Relaxed structures: WMn4Ru

In WMn4Ru, one W atom in 4 was replaced by Ti, Mo or Hf. All runs used one cell of 24 atoms, in which the atoms and the lattice relaxed.

WMn4Ru (F-43m), relaxed in r2SCAN (VASP):
{"group": "F-43m", "cell": {"a": 6.57}, "sites": [["Mn", "16e", 0.1234, 0.1234, 0.3766], ["Ru", "4d", 0.25, 0.25, 0.75], ["W", "4a", 0, 0, 0]]}

WMn4Ru (F-43m), relaxed in PBEsol (VASP):
{"group": "F-43m", "cell": {"a": 6.544}, "sites": [["Mn", "16e", 0.1234, 0.1234, 0.3766], ["Ru", "4d", 0.25, 0.25, 0.75], ["W", "4a", 0, 0, 0]]}

Ti substituting for W in WMn4Ru (F-43m), 1 in 4, relaxed in r2SCAN (VASP):
{"group": "P-43m", "cell": {"a": 6.574}, "sites": [["Mn", "4e", 0.3757, 0.3757, 0.3757], ["Mn", "12i", 0.1256, 0.1256, 0.3768], ["Ru", "4e", 0.2504, 0.2504, 0.7496], ["Ti", "1a", 0, 0, 0], ["W", "3c", 0, 0.5, 0.5]]}

Ti substituting for W in WMn4Ru (F-43m), 1 in 4, relaxed in PBEsol (VASP):
{"group": "P-43m", "cell": {"a": 6.546}, "sites": [["Mn", "4e", 0.3758, 0.3758, 0.3758], ["Mn", "12i", 0.1252, 0.1252, 0.3765], ["Ru", "4e", 0.2508, 0.2508, 0.7492], ["Ti", "1a", 0, 0, 0], ["W", "3c", 0, 0.5, 0.5]]}

Mo substituting for W in WMn4Ru (F-43m), 1 in 4, relaxed in r2SCAN (VASP):
{"group": "P-43m", "cell": {"a": 6.569}, "sites": [["Mn", "4e", 0.3766, 0.3766, 0.3766], ["Mn", "12i", 0.1234, 0.1234, 0.3765], ["Mo", "1a", 0, 0, 0], ["Ru", "4e", 0.2501, 0.2501, 0.7499], ["W", "3c", 0, 0.5, 0.5]]}

Mo substituting for W in WMn4Ru (F-43m), 1 in 4, relaxed in PBEsol (VASP):
{"group": "P-43m", "cell": {"a": 6.543}, "sites": [["Mn", "4e", 0.3766, 0.3766, 0.3766], ["Mn", "12i", 0.1233, 0.1233, 0.3765], ["Mo", "1a", 0, 0, 0], ["Ru", "4e", 0.25, 0.25, 0.75], ["W", "3c", 0, 0.5, 0.5]]}

Hf substituting for W in WMn4Ru (F-43m), 1 in 4, relaxed in r2SCAN (VASP):
{"group": "P-43m", "cell": {"a": 6.604}, "sites": [["Hf", "1a", 0, 0, 0], ["Mn", "4e", 0.3753, 0.3753, 0.3753], ["Mn", "12i", 0.1277, 0.1277, 0.3817], ["Ru", "4e", 0.2522, 0.2522, 0.7478], ["W", "3c", 0, 0.5, 0.5]]}

Hf substituting for W in WMn4Ru (F-43m), 1 in 4, relaxed in PBEsol (VASP):
{"group": "P-43m", "cell": {"a": 6.576}, "sites": [["Hf", "1a", 0, 0, 0], ["Mn", "4e", 0.3755, 0.3755, 0.3755], ["Mn", "12i", 0.1273, 0.1273, 0.3816], ["Ru", "4e", 0.2527, 0.2527, 0.7473], ["W", "3c", 0, 0.5, 0.5]]}
